Relaxed structures: Sr3CaO4

In Sr3CaO4, one O atom in 16 (next to 2 Ca and 4 Sr) was replaced by H, P or As. All runs used one cell of 32 atoms, in which the atoms and the lattice relaxed.

Sr3CaO4 (Pm-3m), relaxed in r2SCAN+D3(BJ)-ATM:
{"group": "Pm-3m", "cell": {"a": 5.066}, "sites": [["Ca", "1a", 0, 0, 0], ["O", "1b", 0.5, 0.5, 0.5], ["O", "3d", 0, 0, 0.5], ["Sr", "3c", 0, 0.5, 0.5]]}

H substituting for O (next to 2 Ca and 4 Sr) in Sr3CaO4 (Pm-3m), 1 in 16, relaxed in r2SCAN:
{"group": "I4/mmm", "cell": {"a": 10.161, "c": 10.21}, "sites": [["Ca", "4d", 0, 0.5, 0.25], ["Ca", "4e", 0, 0, 0.2667], ["H", "2a", 0, 0, 0], ["O", "2b", 0, 0, 0.5], ["O", "4c", 0, 0.5, 0], ["O", "8h", 0.2485, 0.2485, 0], ["O", "16n", 0, 0.2483, 0.2499], ["Sr", "8f", 0.25, 0.25, 0.25], ["Sr", "8i", 0, 0.2569, 0], ["Sr", "8j", 0, 0.2514, 0.5]]}

H substituting for O (next to 2 Ca and 4 Sr) in Sr3CaO4 (Pm-3m), 1 in 16, relaxed in PBEsol:
{"group": "I4/mmm", "cell": {"a": 10.089, "c": 10.133}, "sites": [["Ca", "4d", 0, 0.5, 0.25], ["Ca", "4e", 0, 0, 0.2663], ["H", "2a", 0, 0, 0], ["O", "2b", 0, 0, 0.5], ["O", "4c", 0, 0.5, 0], ["O", "8h", 0.2485, 0.2485, 0], ["O", "16n", 0, 0.2483, 0.2499], ["Sr", "8f", 0.25, 0.25, 0.25], ["Sr", "8i", 0, 0.2569, 0], ["Sr", "8j", 0, 0.2513, 0.5]]}

H substituting for O (next to 2 Ca and 4 Sr) in Sr3CaO4 (Pm-3m), 1 in 16, relaxed in r2SCAN+D3(BJ)-ATM:
{"group": "I4/mmm", "cell": {"a": 10.128, "c": 10.177}, "sites": [["Ca", "4d", 0, 0.5, 0.25], ["Ca", "4e", 0, 0, 0.2664], ["H", "2a", 0, 0, 0], ["O", "2b", 0, 0, 0.5], ["O", "4c", 0, 0.5, 0], ["O", "8h", 0.2485, 0.2485, 0], ["O", "16n", 0, 0.2482, 0.2498], ["Sr", "8f", 0.25, 0.25, 0.25], ["Sr", "8i", 0, 0.2566, 0], ["Sr", "8j", 0, 0.2513, 0.5]]}

P substituting for O (next to 2 Ca and 4 Sr) in Sr3CaO4 (Pm-3m), 1 in 16, spin-polarized, relaxed in r2SCAN:
{"group": "Fmm2", "cell": {"a": 10.24, "b": 14.634, "c": 14.73}, "sites": [["Ca", "8b", 0.25, 0.25, 0.0044], ["Ca", "8d", 0.2309, 0, 0.2679], ["O", "4a", 0, 0, 0.0083], ["O", "4a", 0, 0, 0.2536], ["O", "4a", 0, 0, 0.4972], ["O", "8c", 0, 0.2497, 0.2528], ["O", "8c", 0, 0.25, 0.0006], ["O", "16e", 0.2459, 0.135, 0.1174], ["O", "16e", 0.246, 0.1236, 0.3761], ["P", "4a", 0, 0, 0.7493], ["Sr", "8b", 0.25, 0.25, 0.2505], ["Sr", "8c", 0, 0.1249, 0.1284], ["Sr", "8c", 0, 0.1268, 0.3788], ["Sr", "8c", 0, 0.1319, 0.8881], ["Sr", "8c", 0, 0.1353, 0.6171], ["Sr", "8d", 0.2486, 0, 0.5076]]}

P substituting for O (next to 2 Ca and 4 Sr) in Sr3CaO4 (Pm-3m), 1 in 16, spin-polarized, relaxed in PBEsol:
{"group": "Fmm2", "cell": {"a": 10.167, "b": 14.539, "c": 14.594}, "sites": [["Ca", "8b", 0.25, 0.25, 0.0044], ["Ca", "8d", 0.2317, 0, 0.2678], ["O", "4a", 0, 0, 0.0075], ["O", "4a", 0, 0, 0.2536], ["O", "4a", 0, 0, 0.4987], ["O", "8c", 0, 0.2483, 0.253], ["O", "8c", 0, 0.2499, 0.0006], ["O", "16e", 0.2459, 0.1353, 0.1171], ["O", "16e", 0.2461, 0.1232, 0.376], ["P", "4a", 0, 0, 0.7493], ["Sr", "8b", 0.25, 0.25, 0.2506], ["Sr", "8c", 0, 0.1245, 0.1286], ["Sr", "8c", 0, 0.1264, 0.3789], ["Sr", "8c", 0, 0.132, 0.8875], ["Sr", "8c", 0, 0.1356, 0.6179], ["Sr", "8d", 0.2486, 0, 0.5077]]}

P substituting for O (next to 2 Ca and 4 Sr) in Sr3CaO4 (Pm-3m), 1 in 16, spin-polarized, relaxed in r2SCAN+D3(BJ)-ATM:
{"group": "Fmm2", "cell": {"a": 10.214, "b": 14.575, "c": 14.666}, "sites": [["Ca", "8b", 0.25, 0.25, 0.0041], ["Ca", "8d", 0.231, 0, 0.2661], ["O", "4a", 0, 0, 0.0082], ["O", "4a", 0, 0, 0.2534], ["O", "4a", 0, 0, 0.4973], ["O", "8c", 0, 0.2498, 0.2529], ["O", "8c", 0, 0.2499, 0.0008], ["O", "16e", 0.2459, 0.1344, 0.1182], ["O", "16e", 0.2461, 0.124, 0.3765], ["P", "4a", 0, 0, 0.7496], ["Sr", "8b", 0.25, 0.25, 0.2508], ["Sr", "8c", 0, 0.1249, 0.1284], ["Sr", "8c", 0, 0.1266, 0.3787], ["Sr", "8c", 0, 0.1319, 0.888], ["Sr", "8c", 0, 0.1351, 0.6172], ["Sr", "8d", 0.2488, 0, 0.507]]}

As substituting for O (next to 2 Ca and 4 Sr) in Sr3CaO4 (Pm-3m), 1 in 16, spin-polarized, relaxed in r2SCAN:
{"group": "Fmm2", "cell": {"a": 10.238, "b": 14.698, "c": 14.801}, "sites": [["As", "4a", 0, 0, 0.254], ["Ca", "8b", 0.25, 0.25, 0.4977], ["Ca", "8d", 0.2284, 0, 0.7294], ["O", "4a", 0, 0, 0.5058], ["O", "4a", 0, 0, 0.7477], ["O", "4a", 0, 0, 0.9925], ["O", "8c", 0, 0.2492, 0.7491], ["O", "8c", 0, 0.2499, 0.0018], ["O", "16e", 0.2455, 0.1367, 0.8858], ["O", "16e", 0.2457, 0.1235, 0.6252], ["Sr", "8b", 0.25, 0.25, 0.2518], ["Sr", "8c", 0, 0.1245, 0.873], ["Sr", "8c", 0, 0.1274, 0.6224], ["Sr", "8c", 0, 0.132, 0.1122], ["Sr", "8c", 0, 0.1376, 0.3856], ["Sr", "8d", 0.2476, 0, 0.492]]}

As substituting for O (next to 2 Ca and 4 Sr) in Sr3CaO4 (Pm-3m), 1 in 16, spin-polarized, relaxed in PBEsol:
{"group": "Fmm2", "cell": {"a": 10.167, "b": 14.605, "c": 14.656}, "sites": [["As", "4a", 0, 0, 0.2539], ["Ca", "8b", 0.25, 0.25, 0.4977], ["Ca", "8d", 0.229, 0, 0.7299], ["O", "4a", 0, 0, 0.5037], ["O", "4a", 0, 0, 0.7478], ["O", "4a", 0, 0, 0.9937], ["O", "8c", 0, 0.2473, 0.749], ["O", "8c", 0, 0.2498, 0.0019], ["O", "16e", 0.2454, 0.1368, 0.886], ["O", "16e", 0.2458, 0.1231, 0.6253], ["Sr", "8b", 0.25, 0.25, 0.2516], ["Sr", "8c", 0, 0.1241, 0.8729], ["Sr", "8c", 0, 0.1271, 0.6223], ["Sr", "8c", 0, 0.1322, 0.1128], ["Sr", "8c", 0, 0.1381, 0.3847], ["Sr", "8d", 0.2477, 0, 0.4921]]}

As substituting for O (next to 2 Ca and 4 Sr) in Sr3CaO4 (Pm-3m), 1 in 16, spin-polarized, relaxed in r2SCAN+D3(BJ)-ATM:
{"group": "Fmm2", "cell": {"a": 10.214, "b": 14.637, "c": 14.735}, "sites": [["As", "4a", 0, 0, 0.2537], ["Ca", "8b", 0.25, 0.25, 0.4979], ["Ca", "8d", 0.2285, 0, 0.7311], ["O", "4a", 0, 0, 0.5055], ["O", "4a", 0, 0, 0.7478], ["O", "4a", 0, 0, 0.9927], ["O", "8c", 0, 0.2494, 0.7489], ["O", "8c", 0, 0.2498, 0.0016], ["O", "16e", 0.2455, 0.1362, 0.8851], ["O", "16e", 0.2457, 0.1238, 0.625], ["Sr", "8b", 0.25, 0.25, 0.2515], ["Sr", "8c", 0, 0.1246, 0.8731], ["Sr", "8c", 0, 0.1273, 0.6225], ["Sr", "8c", 0, 0.1321, 0.1123], ["Sr", "8c", 0, 0.1374, 0.3855], ["Sr", "8d", 0.2478, 0, 0.4926]]}
